Relaxed structures: YInO3

In YInO3, one O atom in 18 (site 3 of 4) was replaced by P or S. All runs used one cell of 30 atoms, in which the atoms and the lattice relaxed.

YInO3 (P63cm), relaxed in HSE06:
{"group": "P6_3cm", "cell": {"a": 6.279, "c": 12.243}, "sites": [["In", "6c", 0, 0.3334, 0.2651], ["O", "2a", 0, 0, 0.2965], ["O", "4b", "1/3", "2/3", 0.2381], ["O", "6c", 0, 0.3068, 0.0939], ["O", "6c", 0, 0.3613, 0.4345], ["Y", "2a", 0, 0, 0.4952], ["Y", "4b", "1/3", "2/3", 0.0302]]}

YInO3 (P63cm), relaxed in r2SCAN+rVV10:
{"group": "P6_3cm", "cell": {"a": 6.269, "c": 12.245}, "sites": [["In", "6c", 0, 0.3334, 0.2652], ["O", "2a", 0, 0, 0.2974], ["O", "4b", "1/3", "2/3", 0.2369], ["O", "6c", 0, 0.3054, 0.094], ["O", "6c", 0, 0.3628, 0.4346], ["Y", "2a", 0, 0, 0.4948], ["Y", "4b", "1/3", "2/3", 0.0307]]}

P substituting for O (site 3 of 4) in YInO3 (P63cm), 1 in 18, spin-polarized, relaxed in HSE06:
30
Lattice="6.3971 0 0.089 -3.1985 5.4207 -0.0445 0.1726 0 12.5995" pbc="T T T"
Y 3.266 1.966 0.311
Y 0.067 3.454 0.266
O 5.348 1.691 1.144
O 2.149 3.73 1.1
P 1.645 0 1.492
O 3.472 1.878 3.245
O 0.274 3.543 3.2
In -0.866 1.821 3.343
In 2.333 3.6 3.387
In 2.463 0 3.683
O 0.055 0 3.826
O -1.012 1.957 5.52
O 2.187 3.464 5.565
O 2.419 0 5.666
Y 6.463 0 6.349
Y 3.334 1.845 6.731
Y 0.136 3.575 6.687
O 4.533 0 7.546
O 1.097 1.661 7.503
O -2.101 3.76 7.459
O 3.268 1.811 9.319
O 0.069 3.609 9.275
In 4.298 0 9.628
In 1.15 1.798 9.57
In 4.348 3.623 9.614
O 6.4 0 10.033
O 1.263 1.911 11.648
O 4.461 3.51 11.692
O 4.12 0 11.769
Y 6.305 0 12.362

P substituting for O (site 3 of 4) in YInO3 (P63cm), 1 in 18, spin-polarized, relaxed in PBEsol:
30
Lattice="6.4115 0 0.0933 -3.2057 5.399 -0.0466 0.1825 0 12.5151" pbc="T T T"
Y 0.082 3.449 0.336
Y 3.288 1.95 0.383
O 5.377 1.662 1.143
O 2.171 3.737 1.097
P 1.598 0 1.49
O 3.486 1.865 3.101
O 0.28 3.534 3.055
In -0.863 1.813 3.312
In 2.343 3.586 3.358
In 2.479 0 3.654
O 0.079 0 3.824
O -1.022 1.964 5.476
O 2.184 3.435 5.523
O 2.448 0 5.641
Y 6.486 0 6.314
Y 3.344 1.836 6.71
Y 0.138 3.563 6.663
O 1.103 1.644 7.445
O -2.103 3.755 7.398
O 4.561 0 7.49
O 3.273 1.805 9.216
O 0.067 3.594 9.169
In 1.158 1.794 9.525
In 4.304 0 9.585
In 4.363 3.605 9.572
O 6.409 0 9.98
O 1.287 1.908 11.603
O 4.493 3.491 11.65
O 4.118 0 11.726
Y 6.319 0 12.282

P substituting for O (site 3 of 4) in YInO3 (P63cm), 1 in 18, spin-polarized, relaxed in r2SCAN:
30
Lattice="6.4168 0 0.0896 -3.2084 5.4247 -0.0448 0.1742 0 12.5996" pbc="T T T"
Y 3.279 1.962 0.342
Y 0.07 3.463 0.297
O 2.163 3.746 1.11
O 5.371 1.679 1.155
P 1.634 0 1.491
O 3.48 1.877 3.2
O 0.272 3.547 3.155
In -0.871 1.82 3.339
In 2.338 3.605 3.383
In 2.469 0 3.678
O 0.069 0 3.84
O -1.022 1.965 5.512
O 2.186 3.459 5.557
O 2.437 0 5.667
Y 6.487 0 6.349
Y 3.343 1.845 6.74
Y 0.135 3.58 6.695
O 4.555 0 7.547
O 1.1 1.656 7.502
O -2.109 3.769 7.457
O 3.276 1.814 9.302
O 0.067 3.611 9.258
In 4.309 0 9.635
In 1.155 1.8 9.576
In 4.363 3.624 9.621
O 6.418 0 10.035
O 1.275 1.921 11.657
O 4.484 3.504 11.702
O 4.125 0 11.777
Y 6.326 0 12.36

P substituting for O (site 3 of 4) in YInO3 (P63cm), 1 in 18, spin-polarized, relaxed in r2SCAN+rVV10:
30
Lattice="6.3998 0 0.0912 -3.1999 5.4054 -0.0456 0.1774 0 12.5619" pbc="T T T"
Y 0.063 3.455 0.305
Y 3.263 1.95 0.351
O 2.155 3.739 1.11
O 5.355 1.666 1.155
P 1.611 0 1.495
O 0.274 3.536 3.131
O 3.474 1.869 3.176
In -0.863 1.811 3.323
In 2.337 3.594 3.369
In 2.473 0 3.669
O 0.08 0 3.831
O -1.021 1.962 5.489
O 2.179 3.443 5.535
O 2.437 0 5.654
Y 6.475 0 6.33
Y 3.337 1.838 6.723
Y 0.137 3.567 6.677
O -2.1 3.759 7.434
O 4.549 0 7.525
O 1.099 1.647 7.48
O 0.069 3.596 9.227
O 3.269 1.809 9.273
In 4.298 0 9.61
In 1.155 1.794 9.551
In 4.355 3.612 9.597
O 6.402 0 10.006
O 1.282 1.915 11.628
O 4.107 0 11.745
O 4.482 3.49 11.674
Y 6.308 0 12.323

S substituting for O (site 3 of 4) in YInO3 (P63cm), 1 in 18, relaxed in HSE06:
30
Lattice="6.3695 0 0.0364 -3.1847 5.4155 -0.0182 0.0705 0 12.5872" pbc="T T T"
Y 0.087 3.482 0.247
Y 3.271 1.933 0.265
O 5.346 1.706 1.138
O 2.162 3.709 1.12
S 1.8 0 1.355
O 3.335 1.845 3.213
O 0.15 3.57 3.195
In -0.954 1.805 3.346
In 2.231 3.611 3.365
In 2.277 0 3.636
O 0.027 0 3.854
O -1.092 1.955 5.509
O 2.093 3.461 5.527
O 2.327 0 5.631
Y 6.368 0 6.297
Y 3.241 1.839 6.69
Y 0.057 3.576 6.672
O 4.444 0 7.5
O 1.025 1.665 7.489
O -2.16 3.751 7.471
O 3.201 1.812 9.297
O 0.016 3.603 9.279
In 4.244 0 9.58
In 1.092 1.793 9.564
In 4.277 3.622 9.582
O 6.343 0 9.984
O 1.198 1.907 11.649
O -1.987 3.508 11.63
O 4.09 0 11.697
Y 6.238 0 12.353

S substituting for O (site 3 of 4) in YInO3 (P63cm), 1 in 18, relaxed in PBEsol:
30
Lattice="6.3793 0 0.041 -3.1897 5.3975 -0.0205 0.08 0 12.516" pbc="T T T"
Y 3.286 1.925 0.332
Y 0.096 3.473 0.311
O 5.369 1.677 1.135
O 2.18 3.721 1.115
S 1.763 0 1.346
O 3.354 1.836 3.08
O 0.164 3.561 3.06
In -0.942 1.796 3.326
In 2.247 3.601 3.346
In 2.294 0 3.612
O 0.045 0 3.868
O -1.102 1.967 5.475
O 2.087 3.43 5.496
O 2.356 0 5.609
Y 6.383 0 6.271
Y 3.248 1.832 6.679
Y 0.059 3.565 6.659
O 1.028 1.647 7.44
O -2.162 3.75 7.42
O 4.467 0 7.454
O 3.204 1.807 9.198
O 0.014 3.591 9.177
In 4.246 0 9.545
In 1.099 1.791 9.527
In 4.288 3.607 9.547
O 6.348 0 9.947
O 1.216 1.91 11.609
O -1.974 3.487 11.589
O 4.082 0 11.662
Y 6.244 0 12.281

S substituting for O (site 3 of 4) in YInO3 (P63cm), 1 in 18, relaxed in r2SCAN:
30
Lattice="6.3897 0 0.0389 -3.1949 5.4192 -0.0194 0.0756 0 12.5932" pbc="T T T"
Y 3.283 1.932 0.296
Y 0.088 3.487 0.277
O 5.368 1.694 1.147
O 2.173 3.725 1.128
S 1.784 0 1.358
O 3.351 1.845 3.171
O 0.156 3.574 3.152
In -0.951 1.803 3.346
In 2.244 3.616 3.365
In 2.291 0 3.637
O 0.04 0 3.871
O -1.1 1.966 5.504
O 2.095 3.453 5.524
O 2.349 0 5.636
Y 6.393 0 6.302
Y 3.253 1.84 6.706
Y 0.058 3.579 6.686
O 4.469 0 7.506
O 1.029 1.658 7.493
O -2.166 3.761 7.473
O 3.211 1.814 9.284
O 0.016 3.605 9.264
In 4.256 0 9.593
In 1.099 1.796 9.574
In 4.294 3.623 9.594
O 6.362 0 9.994
O -1.985 3.502 11.642
O 4.096 0 11.711
O 1.21 1.917 11.661
Y 6.258 0 12.355

S substituting for O (site 3 of 4) in YInO3 (P63cm), 1 in 18, relaxed in r2SCAN+rVV10:
30
Lattice="6.3735 0 0.0405 -3.1867 5.3985 -0.0202 0.0788 0 12.5579" pbc="T T T"
Y 3.27 1.922 0.307
Y 0.083 3.477 0.286
O 5.355 1.68 1.147
O 2.169 3.718 1.126
S 1.763 0 1.361
O 3.347 1.836 3.144
O 0.161 3.562 3.123
In -0.943 1.795 3.332
In 2.244 3.604 3.353
In 2.293 0 3.629
O 0.049 0 3.867
O -1.099 1.963 5.484
O 2.087 3.435 5.504
O 2.35 0 5.624
Y 6.381 0 6.285
Y 3.247 1.833 6.691
Y 0.06 3.566 6.671
O 4.464 0 7.487
O 1.028 1.648 7.473
O -2.159 3.75 7.452
O 0.017 3.59 9.233
O 3.203 1.808 9.253
In 4.245 0 9.569
In 1.099 1.789 9.551
In 4.286 3.61 9.571
O 6.345 0 9.968
O 1.215 1.912 11.633
O -1.972 3.486 11.613
O 4.077 0 11.682
Y 6.241 0 12.319
